Ag2SiSe3 (Cc)

The starting structure is a calculated one from the Open Quantum Materials Database.

How was it computed?
Structure relaxed by PBEsol in the program VASP. Also run on that structure: the hybrid HSE06 (VASP). Relaxed separately: r2SCAN (GPAW).

Computing times, on virtual CPUs of a shared Intel Xeon server
Method | k-points | One run
PBEsol (VASP) | 4×4×4 | not given
r2SCAN (GPAW) | 4×4×4 | 6.5 min on 8 CPUs
TASK (GPAW) | 4×4×4 | 2.6 min on 6 CPUs
DD-PBE0 (VASP) | 3×3×2 | not given
HSE06 (VASP) | 3×3×2 | not given
One run is the wall time to compute the 12-atom cell from scratch, at fixed geometry with those k-points, plus any analysis of its bands, orbitals and charges, which differs between methods. One run of DD-PBE0 (VASP) leaves out the run for its permittivity.

A machine-learned potential finds that this structure, once disturbed, distorts and gains at least 15 meV per atom.

Where are the atoms?
The crystal is monoclinic (Cc). Its primitive cell in fractional coordinates:
a, b, c = 7.19, 7.19, 6.839 Å; α, β, γ = 97.38°, 97.38°, 122.82°
Si 0.3837 0.5456 0.4746
Si 0.5456 0.3837 0.9746
Se 0.666 0.5364 0.3352
Se 0.5364 0.666 0.8352
Se 0.8409 0.3866 0.8942
Se 0.3866 0.8409 0.3942
Se 0.0424 0.2107 0.4001
Se 0.2107 0.0424 0.9001
Ag 0.9021 0.0928 0.0058
Ag 0.0928 0.9021 0.5058
Ag 0.7409 0.2731 0.5042
Ag 0.2731 0.7409 0.0042

What does the calculation predict?
Property | PBEsol | HSE06 | r2SCAN
Band gap (eV) | 0.42 | 1.48 | 1.00
Formation energy (eV/atom) | −0.221 | n/a | −0.310
Volume per atom (Å³) | 23.85 | n/a | 24.64
Harmonic-mean electron mass (m_e) | 0.078 | n/a | 0.134
Harmonic-mean hole mass (m_e) | 0.21 | n/a | n/a

In PBEsol the gap is direct; the valence edge is mainly Se p and Ag d. TASK in the program GPAW disagrees on the harmonic-mean hole mass, giving 0.53 m_e. The machine-learned potential PET-MAD-S 1.6 has no result, as it relaxes the crystal to another structure.